Crystal record: SrPdMnGe2 (I-4m2)

The starting structure is a calculated one from the Alexandria database (agm005016984).

Structure relaxed by PBEsol in our DFT code. Also run on that structure: the hybrid HSE06 (our DFT code) and LDA+SOC (VASP). Relaxed separately: the machine-learned potential PET-OMat-S.

Computing times, on virtual CPUs of a shared AMD EPYC server
Method | k-points | One run
PBEsol (our DFT code) | 10×10×10 | 98 s on 1 CPU
LDA+SOC (VASP) | 10×10×10 | not given
r2SCAN (VASP) | 10×10×10 | not given
r2SCAN-L (VASP) | 10×10×10 | not given
HSE06 (our DFT code) | 10×10×10 | 77 s on 16 CPUs
HISS (our DFT code) | 10×10×10 | 97 s on 16 CPUs
PET-OMat-S | n/a | under 1 s on 1 CPU
PBEsol+DMFT (w2dynamics) | 8×8×8 | not given
One run is the wall time to compute the 5-atom cell from scratch, at fixed geometry with those k-points, plus any analysis of its bands, orbitals and charges, which differs between methods. DMFT's k-points and times are for primitive cells, which can have fewer atoms, and one run covers its bands and all the iterations of its loop.

The formation energy's elemental references include antiferromagnetic fcc Mn. HSE06 tends to make a metal's bands too wide and its moments too large, so a GGA is often nearer to measurement. The density of states is a broadened average over interpolated bands, and can be 20% or more from the value at the Fermi level itself. Bulk SrPdMnGe2 was computed with parallel spins. At its relaxed geometry under PBEsol, the lower of two antiparallel starts ends about 55 meV per magnetic atom higher, and no other order was tried.

The crystal is tetragonal (I-4m2). Its primitive cell in fractional coordinates:
a, b, c = 4.253, 4.253, 6.06 Å; α, β, γ = 69.46°, 69.46°, 90°
Mn 0.75 0.25 0.5
Ge 0.3729 0.3729 0.2541
Ge 0.6271 0.6271 0.7459
Sr 0 0 0
Pd 0.25 0.75 0.5

At 0 K, PBEsol finds no imaginary vibration at the zone centre.

Formation energy (eV/atom): PBEsol gives −0.523, PET-OMat-S gives −0.528
Spin moment per atom (μB): PBEsol gives 0.62, HSE06 gives 0.75, LDA+SOC gives 0.57
Volume per atom (Å³): PBEsol gives 19.03, PET-OMat-S gives 19.09
Bulk modulus (GPa): PBEsol gives 79, PET-OMat-S gives 82
Density of states at E_F (states/eV per atom): PBEsol gives 0.51, HSE06 gives 0.33, LDA+SOC gives 0.66
Shear modulus (GPa): PBEsol gives 42, PET-OMat-S gives 45
Debye temperature from elasticity (K): PBEsol gives 306, PET-OMat-S gives 318
Highest phonon at Γ (cm⁻¹): PBEsol gives 233, PET-OMat-S gives 241

It has no band gap in PBEsol. It has none in HSE06 or HISS either. Dynamical mean-field theory (PBEsol+DMFT in w2dynamics; U = 6 eV and J = 0.76 eV on Mn d; U = 5.1 eV and J = 0.7 eV on Pd d) describes the paramagnet at 600 K. Such results depend on U and J. The paramagnet is a bad metal, in which d electrons of Mn scatter too strongly to form quasiparticles, so it has no mass enhancement. It has unscreened d moments of up to 3.0 μB.